Relaxed structures: VPt3

Biaxial strain was applied to VPt3 in the (001) plane. Positive strain is tensile. The atoms and the rest of the lattice relaxed, so that the only stress is the imposed one.

VPt3 (I4/mmm), -2.4% biaxial strain in the (001) plane, spin-polarized, relaxed in PBEsol (VASP):
{"group": "I4/mmm", "cell": {"a": 3.747, "c": 8.022}, "sites": [["Pt", "2b", 0, 0, 0.5], ["Pt", "4d", 0, 0.5, 0.25], ["V", "2a", 0, 0, 0]]}

VPt3 (I4/mmm), -2.4% biaxial strain in the (001) plane, spin-polarized, relaxed in r2SCAN (VASP):
{"group": "I4/mmm", "cell": {"a": 3.771, "c": 8.109}, "sites": [["Pt", "2b", 0, 0, 0.5], ["Pt", "4d", 0, 0.5, 0.25], ["V", "2a", 0, 0, 0]]}

VPt3 (I4/mmm), -1.2% biaxial strain in the (001) plane, spin-polarized, relaxed in PBEsol (VASP):
{"group": "I4/mmm", "cell": {"a": 3.793, "c": 7.918}, "sites": [["Pt", "2b", 0, 0, 0.5], ["Pt", "4d", 0, 0.5, 0.25], ["V", "2a", 0, 0, 0]]}

VPt3 (I4/mmm), -1.2% biaxial strain in the (001) plane, spin-polarized, relaxed in r2SCAN (VASP):
{"group": "I4/mmm", "cell": {"a": 3.818, "c": 8.009}, "sites": [["Pt", "2b", 0, 0, 0.5], ["Pt", "4d", 0, 0.5, 0.25], ["V", "2a", 0, 0, 0]]}

VPt3 (I4/mmm), +1.2% biaxial strain in the (001) plane, spin-polarized, relaxed in PBEsol (VASP):
{"group": "I4/mmm", "cell": {"a": 3.885, "c": 7.701}, "sites": [["Pt", "2b", 0, 0, 0.5], ["Pt", "4d", 0, 0.5, 0.25], ["V", "2a", 0, 0, 0]]}

VPt3 (I4/mmm), +1.2% biaxial strain in the (001) plane, spin-polarized, relaxed in r2SCAN (VASP) (doubtful):
{"group": "I4/mmm", "cell": {"a": 3.91, "c": 7.815}, "sites": [["Pt", "2b", 0, 0, 0.5], ["Pt", "4d", 0, 0.5, 0.25], ["V", "2a", 0, 0, 0]]}

VPt3 (I4/mmm), +2.4% biaxial strain in the (001) plane, spin-polarized, relaxed in PBEsol (VASP):
{"group": "I4/mmm", "cell": {"a": 3.931, "c": 7.596}, "sites": [["Pt", "2b", 0, 0, 0.5], ["Pt", "4d", 0, 0.5, 0.25], ["V", "2a", 0, 0, 0]]}

VPt3 (I4/mmm), +2.4% biaxial strain in the (001) plane, spin-polarized, relaxed in r2SCAN (VASP) (doubtful):
{"group": "I4/mmm", "cell": {"a": 3.957, "c": 7.715}, "sites": [["Pt", "2b", 0, 0, 0.5], ["Pt", "4d", 0, 0.5, 0.25], ["V", "2a", 0, 0, 0]]}

VPt3 (I4/mmm), +2.4% biaxial strain in the (001) plane, other dimensions held, spin-polarized, relaxed in PBEsol (VASP):
{"group": "I4/mmm", "cell": {"a": 3.931, "c": 7.812}, "sites": [["Pt", "2b", 0, 0, 0.5], ["Pt", "4d", 0, 0.5, 0.25], ["V", "2a", 0, 0, 0]]}

VPt3 (I4/mmm), +2.4% biaxial strain in the (001) plane, other dimensions held, spin-polarized, relaxed in r2SCAN (VASP):
{"group": "I4/mmm", "cell": {"a": 3.957, "c": 7.912}, "sites": [["Pt", "2b", 0, 0, 0.5], ["Pt", "4d", 0, 0.5, 0.25], ["V", "2a", 0, 0, 0]]}
